Crystal record: Na2LiTl2Br5 (C2/m)

This crystal was derived from Na3Tl2Br5 (C2/m) by replacing 33.3% of the Na by Li in an ordered pattern.

Structure relaxed by r2SCAN in a DFT program. Relaxed separately: the hybrid HSE06, PBEsol and the machine-learned potential PET-MAD-S 1.6.

Computing times, on virtual CPUs of a shared Intel Xeon server
Method | k-points | One run
r2SCAN | 6×6×6 | 2.9 min on 2 CPUs
PBEsol | 6×6×6 | 2 min on 2 CPUs
r2SCAN+SOC | 6×6×6 | 2.4 min on 4 CPUs
HSEsol | 4×4×4 | 2.9 min on 2 CPUs
HSE06 | 4×4×4 | 4 min on 2 CPUs
PET-MAD-S 1.6 | n/a | under 1 s on 1 CPU
One run is the wall time to compute the 10-atom cell from scratch, at fixed geometry with those k-points, plus any analysis of its bands, orbitals and charges, which differs between methods. Semilocal runs correct the energies, forces and stresses of HSEsol and HSE06 for a coarse k-mesh, and a single run's time leaves them out.

Spin-orbit coupling is left out of the properties listed below, though the crystal holds Tl. The formation energy's elemental references include the Br2 molecule. The HSE06 k-mesh is coarse, which can put its gap about 0.05 eV off.

Band gap (eV): r2SCAN gives 3.51, HSE06 gives 4.00, PBEsol gives 2.94
Formation energy (eV/atom): r2SCAN gives −1.508, HSE06 gives −1.391, PBEsol gives −1.320, PET-MAD-S 1.6 gives −1.521
Volume per atom (Å³): r2SCAN gives 29.88, HSE06 gives 30.60, PBEsol gives 28.70, PET-MAD-S 1.6 gives 29.84
Mean static permittivity: r2SCAN gives 18.7, PBEsol gives 16.4
Bulk modulus (GPa): PET-MAD-S 1.6 gives 20
Harmonic-mean electron mass (m_e): r2SCAN gives 0.663, HSE06 gives 0.660

In r2SCAN the gap is indirect; the valence edge is mainly Br p and Tl s.

At 0 K, r2SCAN finds no imaginary vibration at the zone centre.

The crystal is monoclinic (C2/m). Its primitive cell in extended XYZ format, in Å:
10
Lattice="0 -4.2683 0 -7.8244 2.1341 -0.0244 -1.331 2.1341 -8.9504" pbc="T T T"
Li 0 0 0
Na -7.19 0 -3.409
Na -1.965 0 -5.565
Br -4.578 0 -4.487
Br -8.078 0 -6.301
Br -1.078 0 -2.674
Br -3.12 0 -8.245
Br -6.036 0 -0.73
Tl -3.675 -2.134 -2.009
Tl -5.48 2.134 -6.966

Na has 5 Br at 2.83 to 3.02 Å; Li has 6 Br at 2.87 to 2.88 Å; Tl has 7 Br at 3.31 to 3.43 Å.